MnCo4Fe4 (I4/mmm)

This crystal was modelled from MnCo4Ni4 (I4/mmm) by replacing Ni by Fe.

The DFT code relaxed the cell in PBEsol, with the DFT code's soft PAW datasets, plane waves to 420 eV, Gaussian smearing of 0.1 eV. A copy was also relaxed with the hybrid HSE06 and the machine-learned potential MACE-MPA-0.

Computing times, on virtual CPUs of a shared AMD EPYC server
Method | k-points | One run
PBEsol | 10×10×10 | 2.6 min on 1 CPU
r2SCAN | 10×10×10 | 67 s on 2 CPUs
HSE06 | 10×10×10 | 5.8 min on 16 CPUs
MACE-MPA-0 | n/a | under 1 s on 1 CPU
PBEsol+DMFT (w2dynamics) | 12×12×12 | not given
One run is the wall time to compute the 9-atom cell from scratch, at fixed geometry with those k-points, plus any analysis of its bands, orbitals and charges, which differs between methods. DMFT's k-points and times are for primitive cells, which can have fewer atoms, and one run covers its bands and all the iterations of its loop.

The formation energy's elemental references include antiferromagnetic fcc Mn. HSE06 tends to make a metal's bands too wide and its moments too large, so a GGA is often nearer to measurement. Bulk MnCo4Fe4 was computed with parallel spins. At its relaxed geometry under PBEsol, the lower of two antiparallel starts ends within 15 meV per magnetic atom, so the true order is left open. A review of the runs doubts the volume per atom from r2SCAN, as this method may have relaxed the cell to another structure than the given one.

The crystal is tetragonal (I4/mmm). Its primitive cell in JSON:
{"lattice_angstrom": [[-3.6413, 3.6413, 1.7213], [3.6413, -3.6413, 1.7213], [3.6413, 3.6413, -1.7213]], "species": ["Mn", "Co", "Co", "Co", "Co", "Fe", "Fe", "Fe", "Fe"], "fractional": [[0.0, 0.0, 0.0], [0.0, 0.3314, 0.3314], [0.0, 0.6686, 0.6686], [0.3314, 0.0, 0.3314], [0.6686, 0.0, 0.6686], [0.3351, 0.3351, 0.6701], [0.6649, 0.6649, 0.3299], [0.3351, 0.6649, 0.0], [0.6649, 0.3351, 0.0]]}

At 0 K, PBEsol finds no imaginary vibration at the zone centre, though r2SCAN in a DFT program finds it unstable against strain. In PBEsol it is unstable against its elements.

Property | Method and value
Formation energy (eV/atom) | MACE-MPA-0 gives 0.048
Spin moment per atom (μB) | HSE06 gives 2.70
Volume per atom (Å³) | MACE-MPA-0 gives 11.45
Bulk modulus (GPa) | MACE-MPA-0 gives 126

The force field MEAM disagrees on the bulk modulus, giving 184 GPa. Dynamical mean-field theory (PBEsol+DMFT in w2dynamics; U = 7.3 eV and J = 0.88 eV on Co d; U = 6.6 eV and J = 0.82 eV on Fe d; U = 6 eV and J = 0.76 eV on Mn d) describes the paramagnet at 600 K. Such results depend on U and J. The paramagnet is a Fermi liquid. It has a mass enhancement of 1.9 and unscreened d moments of up to 0.8 μB.